Na2MoO3 (C2/m)

Na2MoO3 was derived from Na2IrO3 (C2/m) by replacing Ir by Mo.

VASP relaxed the cell in r2SCAN, with PBE PAW potentials (O, Na_pv, Mo_sv), a 520 eV cutoff, Gaussian smearing of 0.1 eV. That geometry also served for optB86b-vdW (VASP). A copy was also relaxed with PBEsol (Quantum ESPRESSO) and the machine-learned potential PET-OMat-S.

Computing times, on virtual CPUs of a shared Intel Xeon server
Method | k-points | One run
r2SCAN (VASP) | 7×7×6 | not given
PBEsol (Quantum ESPRESSO) | 7×7×6 | 2.1 min on 8 CPUs
optB86b-vdW (VASP) | 7×7×6 | not given
rSCAN (VASP) | 7×7×6 | not given
HSEsol (VASP) | 4×4×3 | not given
PET-OMat-S | n/a | under 1 s on 1 CPU
One run is the wall time to compute the 12-atom cell from scratch, at fixed geometry with those k-points, plus any analysis of its bands, orbitals and charges, which differs between methods.

A machine-learned potential finds that this structure, once disturbed, distorts and gains at least 7 meV per atom. The density of states is a broadened average over interpolated bands, and can be 20% or more from the value at the Fermi level itself. A review of the runs doubts the volume per atom from PET-OMat-S, as this method may have relaxed the cell to another structure than the given one.

The crystal is monoclinic (C2/m). Its primitive cell in extended XYZ format, in Å:
12
Lattice="2.7298 -4.3911 0.0391 2.7298 4.3911 0.0391 -1.7785 0 5.5125" pbc="T T T"
O 1.091 1.596 1.121
O 1.091 -1.596 1.121
O 2.59 -1.596 4.47
O 2.59 1.596 4.47
O 0.116 0 4.181
O 3.565 0 1.41
Na 0 0 0
Na 1.841 0 2.795
Na 1.841 2.945 2.795
Na 1.841 -2.945 2.795
Mo 2.73 1.229 0.039
Mo 2.73 -1.229 0.039

Property | r2SCAN | PBEsol | PET-OMat-S | optB86b-vdW
Formation energy (eV/atom) | −2.003 | −1.820 | n/a | n/a
Volume per atom (Å³) | 11.06 | 11.15 | 12.25 | n/a
Density of states within 0.4 eV of E_F (states/eV per atom) | 0.30 | 0.35 | n/a | 0.35

It has no band gap in r2SCAN, and the states at the Fermi level are mainly Mo d.

At 0 K, PET-OMat-S finds it unstable, with imaginary vibration at the zone centre (down to 426i cm⁻¹).